Relaxed structures: Ir2NiCuAl4

In Ir2NiCuAl4, every Cu atom was replaced by Co or Ag. Each began in the structure of Ir2NiCuAl4, and the atoms and the lattice relaxed within its symmetry.

Ir2NiCuAl4 (Cmmm), relaxed in r2SCAN (our DFT code):
{"group": "Cmmm", "cell": {"a": 5.912, "b": 11.807, "c": 2.954}, "sites": [["Al", "8q", 0.243, 0.3794, 0.5], ["Cu", "2a", 0, 0, 0], ["Ir", "4i", 0, 0.2474, 0], ["Ni", "2b", 0, 0.5, 0]]}

Ir2NiCuAl4 (Cmmm), relaxed in vdW-DF2 (VASP):
{"group": "Cmmm", "cell": {"a": 6.099, "b": 12.106, "c": 3.031}, "sites": [["Al", "8q", 0.2388, 0.3794, 0.5], ["Cu", "2a", 0, 0, 0], ["Ir", "4i", 0, 0.2436, 0], ["Ni", "2b", 0, 0.5, 0]]}

Ir2NiCuAl4 (Cmmm), relaxed in AM05 (VASP):
{"group": "Cmmm", "cell": {"a": 5.902, "b": 11.791, "c": 2.948}, "sites": [["Al", "8q", 0.2429, 0.3794, 0.5], ["Cu", "2a", 0, 0, 0], ["Ir", "4i", 0, 0.2472, 0], ["Ni", "2b", 0, 0.5, 0]]}

Ir2NiCuAl4 (Cmmm), relaxed in r2SCAN+rVV10 (our DFT code):
{"group": "Cmmm", "cell": {"a": 5.9, "b": 11.781, "c": 2.948}, "sites": [["Al", "8q", 0.2432, 0.3796, 0.5], ["Cu", "2a", 0, 0, 0], ["Ir", "4i", 0, 0.2475, 0], ["Ni", "2b", 0, 0.5, 0]]}

Ir2NiCuAl4 (Cmmm), relaxed in HSE06 (our DFT code):
{"group": "Cmmm", "cell": {"a": 5.855, "b": 12.075, "c": 2.924}, "sites": [["Al", "8q", 0.2409, 0.3782, 0.5], ["Cu", "2a", 0, 0, 0], ["Ir", "4i", 0, 0.2458, 0], ["Ni", "2b", 0, 0.5, 0]]}

Ir2NiCuAl4 (Cmmm), relaxed in HISS (our DFT code):
{"group": "Cmmm", "cell": {"a": 5.82, "b": 12.094, "c": 2.907}, "sites": [["Al", "8q", 0.2401, 0.3779, 0.5], ["Cu", "2a", 0, 0, 0], ["Ir", "4i", 0, 0.2453, 0], ["Ni", "2b", 0, 0.5, 0]]}

Ir2NiCoAl4 (Cmmm), relaxed in r2SCAN (our DFT code):
{"group": "Cmmm", "cell": {"a": 5.897, "b": 11.537, "c": 2.939}, "sites": [["Al", "8q", 0.2474, 0.1179, 0.5], ["Co", "2a", 0, 0, 0], ["Ir", "4i", 0, 0.2509, 0], ["Ni", "2b", 0, 0.5, 0]]}

Ir2NiCoAl4 (Cmmm), relaxed in vdW-DF2 (VASP):
{"group": "Cmmm", "cell": {"a": 6.059, "b": 11.811, "c": 3.02}, "sites": [["Al", "8q", 0.2463, 0.1171, 0.5], ["Co", "2a", 0, 0, 0], ["Ir", "4i", 0, 0.2515, 0], ["Ni", "2b", 0, 0.5, 0]]}

Ir2NiCoAl4 (Cmmm), relaxed in AM05 (VASP):
{"group": "Cmmm", "cell": {"a": 5.881, "b": 11.528, "c": 2.936}, "sites": [["Al", "8q", 0.247, 0.1178, 0.5], ["Co", "2a", 0, 0, 0], ["Ir", "4i", 0, 0.2512, 0], ["Ni", "2b", 0, 0.5, 0]]}

Ir2NiCoAl4 (Cmmm), relaxed in r2SCAN+rVV10 (our DFT code):
{"group": "Cmmm", "cell": {"a": 5.885, "b": 11.516, "c": 2.934}, "sites": [["Al", "8q", 0.2474, 0.1178, 0.5], ["Co", "2a", 0, 0, 0], ["Ir", "4i", 0, 0.2509, 0], ["Ni", "2b", 0, 0.5, 0]]}

Ir2NiCoAl4 (Cmmm), relaxed in HISS (our DFT code):
{"group": "Cmmm", "cell": {"a": 5.928, "b": 11.444, "c": 2.894}, "sites": [["Al", "8q", 0.2476, 0.1181, 0.5], ["Co", "2a", 0, 0, 0], ["Ir", "4i", 0, 0.2502, 0], ["Ni", "2b", 0, 0.5, 0]]}

Ir2NiAgAl4 (Cmmm), relaxed in r2SCAN (our DFT code):
{"group": "Cmmm", "cell": {"a": 6.051, "b": 12.34, "c": 2.923}, "sites": [["Ag", "2a", 0, 0, 0], ["Al", "8q", 0.225, 0.3731, 0.5], ["Ir", "4i", 0, 0.2388, 0], ["Ni", "2b", 0, 0.5, 0]]}

Ir2NiAgAl4 (Cmmm), relaxed in vdW-DF2 (VASP):
{"group": "Cmmm", "cell": {"a": 6.517, "b": 12.583, "c": 2.936}, "sites": [["Ag", "2a", 0, 0, 0], ["Al", "8q", 0.2134, 0.3681, 0.5], ["Ir", "4i", 0, 0.2275, 0], ["Ni", "2b", 0, 0.5, 0]]}

Ir2NiAgAl4 (Cmmm), relaxed in AM05 (VASP):
{"group": "Cmmm", "cell": {"a": 6.03, "b": 12.274, "c": 2.923}, "sites": [["Ag", "2a", 0, 0, 0], ["Al", "8q", 0.2264, 0.3736, 0.5], ["Ir", "4i", 0, 0.2393, 0], ["Ni", "2b", 0, 0.5, 0]]}

Ir2NiAgAl4 (Cmmm), relaxed in r2SCAN+rVV10 (our DFT code):
{"group": "Cmmm", "cell": {"a": 6.033, "b": 12.31, "c": 2.92}, "sites": [["Ag", "2a", 0, 0, 0], ["Al", "8q", 0.2254, 0.3733, 0.5], ["Ir", "4i", 0, 0.2391, 0], ["Ni", "2b", 0, 0.5, 0]]}

Ir2NiAgAl4 (Cmmm), relaxed in HSE06 (our DFT code):
{"group": "Cmmm", "cell": {"a": 5.949, "b": 12.563, "c": 2.917}, "sites": [["Ag", "2a", 0, 0, 0], ["Al", "8q", 0.2263, 0.3723, 0.5], ["Ir", "4i", 0, 0.2397, 0], ["Ni", "2b", 0, 0.5, 0]]}

Ir2NiAgAl4 (Cmmm), relaxed in HISS (our DFT code):
{"group": "Cmmm", "cell": {"a": 5.912, "b": 12.57, "c": 2.905}, "sites": [["Ag", "2a", 0, 0, 0], ["Al", "8q", 0.2265, 0.372, 0.5], ["Ir", "4i", 0, 0.2402, 0], ["Ni", "2b", 0, 0.5, 0]]}
